Relaxed structures: MgCo4Ga3

In MgCo4Ga3, every Co atom was replaced by Mn, Fe, Ni or Ru. Each began in the structure of MgCo4Ga3, and the atoms and the lattice relaxed within its symmetry.

MgCo4Ga3 (R-3m), relaxed in PBEsol (GPAW):
{"group": "R-3m", "cell": {"a": 4.065, "c": 19.916}, "sites": [["Co", "6c", 0, 0, 0.1283], ["Co", "6c", 0, 0, 0.3787], ["Ga", "3b", 0, 0, 0.5], ["Ga", "6c", 0, 0, 0.2531], ["Mg", "3a", 0, 0, 0]]}

MgMn4Ga3 (R-3m), spin-polarized, relaxed in PBEsol (GPAW):
{"group": "R-3m", "cell": {"a": 4.201, "c": 20.493}, "sites": [["Ga", "3b", 0, 0, 0.5], ["Ga", "6c", 0, 0, 0.255], ["Mg", "3a", 0, 0, 0], ["Mn", "6c", 0, 0, 0.1283], ["Mn", "6c", 0, 0, 0.3807]]}

MgNi4Ga3 (R-3m), relaxed in PBEsol (GPAW):
{"group": "R-3m", "cell": {"a": 4.111, "c": 20.142}, "sites": [["Ga", "3b", 0, 0, 0.5], ["Ga", "6c", 0, 0, 0.2541], ["Mg", "3a", 0, 0, 0], ["Ni", "6c", 0, 0, 0.1294], ["Ni", "6c", 0, 0, 0.3812]]}

MgRu4Ga3 (R-3m), relaxed in PBEsol (GPAW):
{"group": "R-3m", "cell": {"a": 4.265, "c": 20.902}, "sites": [["Ga", "3b", 0, 0, 0.5], ["Ga", "6c", 0, 0, 0.2545], ["Mg", "3a", 0, 0, 0], ["Ru", "6c", 0, 0, 0.1297], ["Ru", "6c", 0, 0, 0.379]]}

MgRu4Ga3 (R-3m), held on the lattice of MgCo4Ga3, relaxed in r2SCAN (VASP):
{"group": "R-3m", "cell": {"a": 4.054, "c": 19.859}, "sites": [["Ga", "3b", 0, 0, 0.5], ["Ga", "6c", 0, 0, 0.2531], ["Mg", "3a", 0, 0, 0], ["Ru", "6c", 0, 0, 0.1277], ["Ru", "6c", 0, 0, 0.3775]]}

MgRu4Ga3 (R-3m), held on the lattice of MgCo4Ga3, relaxed in PBEsol (GPAW):
{"group": "R-3m", "cell": {"a": 4.065, "c": 19.916}, "sites": [["Ga", "3b", 0, 0, 0.5], ["Ga", "6c", 0, 0, 0.2531], ["Mg", "3a", 0, 0, 0], ["Ru", "6c", 0, 0, 0.1276], ["Ru", "6c", 0, 0, 0.3775]]}
